Relaxed structures: TiTaNbIr

In TiTaNbIr, every Ti atom was replaced by V or Hf. Each began in the structure of TiTaNbIr, and the atoms and the lattice relaxed within its symmetry.

TiTaNbIr (F-43m), relaxed in mBEEF (VASP):
{"group": "F-43m", "cell": {"a": 6.312}, "sites": [["Ir", "4c", 0.25, 0.25, 0.25], ["Nb", "4d", 0.25, 0.25, 0.75], ["Ta", "4b", 0, 0, 0.5], ["Ti", "4a", 0, 0, 0]]}

TiTaNbIr (F-43m), relaxed in optB88-vdW (CP2K):
{"group": "F-43m", "cell": {"a": 6.393}, "sites": [["Ir", "4d", 0.25, 0.25, 0.75], ["Nb", "4c", 0.25, 0.25, 0.25], ["Ta", "4b", 0, 0, 0.5], ["Ti", "4a", 0, 0, 0]]}

VTaNbIr (F-43m), relaxed in PBEsol (our DFT code):
{"group": "F-43m", "cell": {"a": 6.254}, "sites": [["Ir", "4c", 0.25, 0.25, 0.25], ["Nb", "4d", 0.25, 0.25, 0.75], ["Ta", "4b", 0, 0, 0.5], ["V", "4a", 0, 0, 0]]}

VTaNbIr (F-43m), relaxed in mBEEF (VASP):
{"group": "F-43m", "cell": {"a": 6.238}, "sites": [["Ir", "4d", 0.25, 0.25, 0.75], ["Nb", "4c", 0.25, 0.25, 0.25], ["Ta", "4b", 0, 0, 0.5], ["V", "4a", 0, 0, 0]]}

VTaNbIr (F-43m), relaxed in r2SCAN+SOC (our DFT code):
{"group": "F-43m", "cell": {"a": 6.291}, "sites": [["Ir", "4c", 0.25, 0.25, 0.25], ["Nb", "4d", 0.25, 0.25, 0.75], ["Ta", "4b", 0, 0, 0.5], ["V", "4a", 0, 0, 0]]}

VTaNbIr (F-43m), relaxed in HSE06 (our DFT code):
{"group": "F-43m", "cell": {"a": 6.27}, "sites": [["Ir", "4c", 0.25, 0.25, 0.25], ["Nb", "4d", 0.25, 0.25, 0.75], ["Ta", "4b", 0, 0, 0.5], ["V", "4a", 0, 0, 0]]}

VTaNbIr (F-43m), relaxed in optB88-vdW (CP2K):
{"group": "F-43m", "cell": {"a": 6.322}, "sites": [["Ir", "4d", 0.25, 0.25, 0.75], ["Nb", "4c", 0.25, 0.25, 0.25], ["Ta", "4b", 0, 0, 0.5], ["V", "4a", 0, 0, 0]]}

HfTaNbIr (F-43m), relaxed in WC (Quantum ESPRESSO):
{"group": "F-43m", "cell": {"a": 6.48}, "sites": [["Hf", "4a", 0, 0, 0], ["Ir", "4c", 0.25, 0.25, 0.25], ["Nb", "4d", 0.25, 0.25, 0.75], ["Ta", "4b", 0, 0, 0.5]]}

HfTaNbIr (F-43m), relaxed in mBEEF (VASP):
{"group": "F-43m", "cell": {"a": 6.437}, "sites": [["Hf", "4a", 0, 0, 0], ["Ir", "4c", 0.25, 0.25, 0.25], ["Nb", "4d", 0.25, 0.25, 0.75], ["Ta", "4b", 0, 0, 0.5]]}

HfTaNbIr (F-43m), relaxed in r2SCAN+SOC (our DFT code):
{"group": "F-43m", "cell": {"a": 6.512}, "sites": [["Hf", "4a", 0, 0, 0], ["Ir", "4d", 0.25, 0.25, 0.75], ["Nb", "4c", 0.25, 0.25, 0.25], ["Ta", "4b", 0, 0, 0.5]]}

HfTaNbIr (F-43m), relaxed in optB88-vdW (CP2K):
{"group": "F-43m", "cell": {"a": 6.536}, "sites": [["Hf", "4a", 0, 0, 0], ["Ir", "4c", 0.25, 0.25, 0.25], ["Nb", "4d", 0.25, 0.25, 0.75], ["Ta", "4b", 0, 0, 0.5]]}

VTaNbIr (F-43m), held on the lattice of TiTaNbIr, relaxed in r2SCAN (our DFT code):
{"group": "F-43m", "cell": {"a": 6.368}, "sites": [["Ir", "4d", 0.25, 0.25, 0.75], ["Nb", "4c", 0.25, 0.25, 0.25], ["Ta", "4b", 0, 0, 0.5], ["V", "4a", 0, 0, 0]]}

VTaNbIr (F-43m), held on the lattice of TiTaNbIr, relaxed in PBEsol (our DFT code):
{"group": "F-43m", "cell": {"a": 6.326}, "sites": [["Ir", "4d", 0.25, 0.25, 0.75], ["Nb", "4c", 0.25, 0.25, 0.25], ["Ta", "4b", 0, 0, 0.5], ["V", "4a", 0, 0, 0]]}

VTaNbIr (F-43m), held on the lattice of TiTaNbIr, relaxed in mBEEF (VASP):
{"group": "F-43m", "cell": {"a": 6.312}, "sites": [["Ir", "4d", 0.25, 0.25, 0.75], ["Nb", "4c", 0.25, 0.25, 0.25], ["Ta", "4b", 0, 0, 0.5], ["V", "4a", 0, 0, 0]]}

VTaNbIr (F-43m), held on the lattice of TiTaNbIr, relaxed in r2SCAN+SOC (our DFT code):
{"group": "F-43m", "cell": {"a": 6.37}, "sites": [["Ir", "4d", 0.25, 0.25, 0.75], ["Nb", "4c", 0.25, 0.25, 0.25], ["Ta", "4b", 0, 0, 0.5], ["V", "4a", 0, 0, 0]]}

VTaNbIr (F-43m), held on the lattice of TiTaNbIr, relaxed in HSE06 (our DFT code):
{"group": "F-43m", "cell": {"a": 6.35}, "sites": [["Ir", "4c", 0.25, 0.25, 0.25], ["Nb", "4d", 0.25, 0.25, 0.75], ["Ta", "4b", 0, 0, 0.5], ["V", "4a", 0, 0, 0]]}

VTaNbIr (F-43m), held on the lattice of TiTaNbIr, relaxed in optB88-vdW (CP2K):
{"group": "F-43m", "cell": {"a": 6.393}, "sites": [["Ir", "4d", 0.25, 0.25, 0.75], ["Nb", "4c", 0.25, 0.25, 0.25], ["Ta", "4b", 0, 0, 0.5], ["V", "4a", 0, 0, 0]]}
